Relaxed structures: Zr6CuSn

A uniaxial stress strained Zr6CuSn along [111]. Positive strain is tensile. The atoms and the rest of the lattice relaxed, so that the only stress is the imposed one.

Zr6CuSn (Pm-3), -1% uniaxial strain along [111], relaxed in r2SCAN (VASP):
{"group": "R-3", "cell": {"a": 7.855, "c": 9.495}, "sites": [["Cu", "3a", 0, 0, 0], ["Sn", "3b", 0, 0, 0.5], ["Zr", "18f", 0.0036, 0.2517, 0.7525]]}

Zr6CuSn (Pm-3), -1% uniaxial strain along [111], relaxed in PBEsol (GPAW):
{"group": "R-3", "cell": {"a": 7.746, "c": 9.362}, "sites": [["Cu", "3a", 0, 0, 0], ["Sn", "3b", 0, 0, 0.5], ["Zr", "18f", 0.0034, 0.2518, 0.7524]]}

Zr6CuSn (Pm-3), +1% uniaxial strain along [111], relaxed in r2SCAN (VASP):
{"group": "R-3", "cell": {"a": 7.807, "c": 9.687}, "sites": [["Cu", "3a", 0, 0, 0], ["Sn", "3b", 0, 0, 0.5], ["Zr", "18f", 0.0044, 0.7521, 0.7516]]}

Zr6CuSn (Pm-3), +1% uniaxial strain along [111], relaxed in PBEsol (GPAW):
{"group": "R-3", "cell": {"a": 7.697, "c": 9.551}, "sites": [["Cu", "3a", 0, 0, 0], ["Sn", "3b", 0, 0, 0.5], ["Zr", "18f", 0.0042, 0.7522, 0.7515]]}

Zr6CuSn (Pm-3), +2% uniaxial strain along [111], relaxed in r2SCAN (VASP):
{"group": "R-3", "cell": {"a": 7.784, "c": 9.783}, "sites": [["Cu", "3a", 0, 0, 0], ["Sn", "3b", 0, 0, 0.5], ["Zr", "18f", 0.0048, 0.7522, 0.7513]]}

Zr6CuSn (Pm-3), +2% uniaxial strain along [111], relaxed in PBEsol (GPAW):
{"group": "R-3", "cell": {"a": 7.673, "c": 9.646}, "sites": [["Cu", "3a", 0, 0, 0], ["Sn", "3b", 0, 0, 0.5], ["Zr", "18f", 0.0045, 0.7527, 0.7512]]}

Zr6CuSn (Pm-3), +2% uniaxial strain along [111], other dimensions held, relaxed in r2SCAN (VASP):
{"group": "R-3", "cell": {"a": 7.831, "c": 9.783}, "sites": [["Cu", "3a", 0, 0, 0], ["Sn", "3b", 0, 0, 0.5], ["Zr", "18f", 0.0045, 0.7521, 0.7514]]}

Zr6CuSn (Pm-3), +2% uniaxial strain along [111], other dimensions held, relaxed in PBEsol (GPAW):
{"group": "R-3", "cell": {"a": 7.721, "c": 9.646}, "sites": [["Cu", "3a", 0, 0, 0], ["Sn", "3b", 0, 0, 0.5], ["Zr", "18f", 0.0043, 0.7523, 0.7513]]}
